Relaxed structures: ZrPtSi

A uniaxial stress strained ZrPtSi along [100]. Positive strain is tensile. The atoms and the rest of the lattice relaxed, so that the only stress is the imposed one.

ZrPtSi (Pnma), relaxed in r2SCAN (our DFT code):
{"group": "Pnma", "cell": {"a": 6.632, "b": 3.912, "c": 7.564}, "sites": [["Pt", "4c", 0.145, 0.25, 0.4353], ["Si", "4c", 0.236, 0.75, 0.6214], ["Zr", "4c", 0.0237, 0.25, 0.822]]}

ZrPtSi (Pnma), relaxed in optPBE-vdW (VASP):
{"group": "Pnma", "cell": {"a": 6.677, "b": 3.941, "c": 7.636}, "sites": [["Pt", "4c", 0.1464, 0.25, 0.4351], ["Si", "4c", 0.238, 0.75, 0.6215], ["Zr", "4c", 0.0247, 0.25, 0.8217]]}

ZrPtSi (Pnma), relaxed in r2SCAN+SOC (our DFT code):
{"group": "Pnma", "cell": {"a": 6.628, "b": 3.911, "c": 7.555}, "sites": [["Pt", "4c", 0.145, 0.25, 0.4354], ["Si", "4c", 0.2359, 0.75, 0.6214], ["Zr", "4c", 0.0236, 0.25, 0.822]]}

ZrPtSi (Pnma), +1.2% uniaxial strain along [100], relaxed in r2SCAN (our DFT code):
{"group": "Pnma", "cell": {"a": 6.711, "b": 3.895, "c": 7.546}, "sites": [["Pt", "4c", 0.145, 0.25, 0.4358], ["Si", "4c", 0.2363, 0.75, 0.6215], ["Zr", "4c", 0.0235, 0.25, 0.8221]]}

ZrPtSi (Pnma), +1.2% uniaxial strain along [100], relaxed in PBEsol (our DFT code):
{"group": "Pnma", "cell": {"a": 6.662, "b": 3.868, "c": 7.518}, "sites": [["Pt", "4c", 0.145, 0.25, 0.437], ["Si", "4c", 0.2366, 0.75, 0.6225], ["Zr", "4c", 0.0245, 0.25, 0.8225]]}

ZrPtSi (Pnma), +1.2% uniaxial strain along [100], relaxed in optPBE-vdW (VASP):
{"group": "Pnma", "cell": {"a": 6.758, "b": 3.922, "c": 7.619}, "sites": [["Pt", "4c", 0.1466, 0.25, 0.4359], ["Si", "4c", 0.2383, 0.75, 0.6218], ["Zr", "4c", 0.0246, 0.25, 0.8219]]}

ZrPtSi (Pnma), +1.2% uniaxial strain along [100], relaxed in r2SCAN+SOC (our DFT code):
{"group": "Pnma", "cell": {"a": 6.708, "b": 3.894, "c": 7.536}, "sites": [["Pt", "4c", 0.1451, 0.25, 0.4359], ["Si", "4c", 0.2362, 0.75, 0.6215], ["Zr", "4c", 0.0233, 0.25, 0.8222]]}

ZrPtSi (Pnma), +2.4% uniaxial strain along [100], relaxed in r2SCAN (our DFT code):
{"group": "Pnma", "cell": {"a": 6.791, "b": 3.877, "c": 7.531}, "sites": [["Pt", "4c", 0.1454, 0.25, 0.4366], ["Si", "4c", 0.2368, 0.75, 0.6217], ["Zr", "4c", 0.0235, 0.25, 0.8222]]}

ZrPtSi (Pnma), +2.4% uniaxial strain along [100], relaxed in PBEsol (our DFT code):
{"group": "Pnma", "cell": {"a": 6.741, "b": 3.851, "c": 7.502}, "sites": [["Pt", "4c", 0.1449, 0.25, 0.4374], ["Si", "4c", 0.2371, 0.75, 0.6227], ["Zr", "4c", 0.0244, 0.25, 0.8226]]}

ZrPtSi (Pnma), +2.4% uniaxial strain along [100], relaxed in optPBE-vdW (VASP):
{"group": "Pnma", "cell": {"a": 6.838, "b": 3.903, "c": 7.604}, "sites": [["Pt", "4c", 0.1469, 0.25, 0.4367], ["Si", "4c", 0.239, 0.75, 0.6221], ["Zr", "4c", 0.0247, 0.25, 0.8219]]}

ZrPtSi (Pnma), +2.4% uniaxial strain along [100], relaxed in r2SCAN+SOC (our DFT code):
{"group": "Pnma", "cell": {"a": 6.787, "b": 3.878, "c": 7.519}, "sites": [["Pt", "4c", 0.1452, 0.25, 0.4365], ["Si", "4c", 0.2368, 0.75, 0.6216], ["Zr", "4c", 0.0232, 0.25, 0.8222]]}

ZrPtSi (Pnma), +3.6% uniaxial strain along [100], relaxed in r2SCAN (our DFT code):
{"group": "Pnma", "cell": {"a": 6.871, "b": 3.86, "c": 7.515}, "sites": [["Pt", "4c", 0.1456, 0.25, 0.4373], ["Si", "4c", 0.2377, 0.75, 0.622], ["Zr", "4c", 0.0235, 0.25, 0.8222]]}

ZrPtSi (Pnma), +3.6% uniaxial strain along [100], relaxed in PBEsol (our DFT code):
{"group": "Pnma", "cell": {"a": 6.82, "b": 3.833, "c": 7.488}, "sites": [["Pt", "4c", 0.1451, 0.25, 0.4381], ["Si", "4c", 0.2378, 0.75, 0.6229], ["Zr", "4c", 0.0244, 0.25, 0.8227]]}

ZrPtSi (Pnma), +3.6% uniaxial strain along [100], relaxed in optPBE-vdW (VASP):
{"group": "Pnma", "cell": {"a": 6.918, "b": 3.886, "c": 7.587}, "sites": [["Pt", "4c", 0.1472, 0.25, 0.4375], ["Si", "4c", 0.2402, 0.75, 0.6225], ["Zr", "4c", 0.0248, 0.25, 0.8218]]}

ZrPtSi (Pnma), +3.6% uniaxial strain along [100], relaxed in r2SCAN+SOC (our DFT code):
{"group": "Pnma", "cell": {"a": 6.867, "b": 3.86, "c": 7.504}, "sites": [["Pt", "4c", 0.1456, 0.25, 0.4373], ["Si", "4c", 0.2376, 0.75, 0.6219], ["Zr", "4c", 0.0233, 0.25, 0.8222]]}

ZrPtSi (Pnma), +3.6% uniaxial strain along [100], other dimensions held, relaxed in r2SCAN (our DFT code):
{"group": "Pnma", "cell": {"a": 6.871, "b": 3.912, "c": 7.564}, "sites": [["Pt", "4c", 0.1456, 0.25, 0.4368], ["Si", "4c", 0.2371, 0.75, 0.6211], ["Zr", "4c", 0.0229, 0.25, 0.8215]]}

ZrPtSi (Pnma), +3.6% uniaxial strain along [100], other dimensions held, relaxed in PBEsol (our DFT code):
{"group": "Pnma", "cell": {"a": 6.82, "b": 3.886, "c": 7.535}, "sites": [["Pt", "4c", 0.145, 0.25, 0.4378], ["Si", "4c", 0.2373, 0.75, 0.6222], ["Zr", "4c", 0.0239, 0.25, 0.8219]]}

ZrPtSi (Pnma), +3.6% uniaxial strain along [100], other dimensions held, relaxed in optPBE-vdW (VASP):
{"group": "Pnma", "cell": {"a": 6.918, "b": 3.941, "c": 7.637}, "sites": [["Pt", "4c", 0.1474, 0.25, 0.4371], ["Si", "4c", 0.2395, 0.75, 0.6216], ["Zr", "4c", 0.0243, 0.25, 0.8211]]}

ZrPtSi (Pnma), +3.6% uniaxial strain along [100], other dimensions held, relaxed in r2SCAN+SOC (our DFT code):
{"group": "Pnma", "cell": {"a": 6.867, "b": 3.911, "c": 7.555}, "sites": [["Pt", "4c", 0.1455, 0.25, 0.4368], ["Si", "4c", 0.2371, 0.75, 0.6211], ["Zr", "4c", 0.0228, 0.25, 0.8215]]}
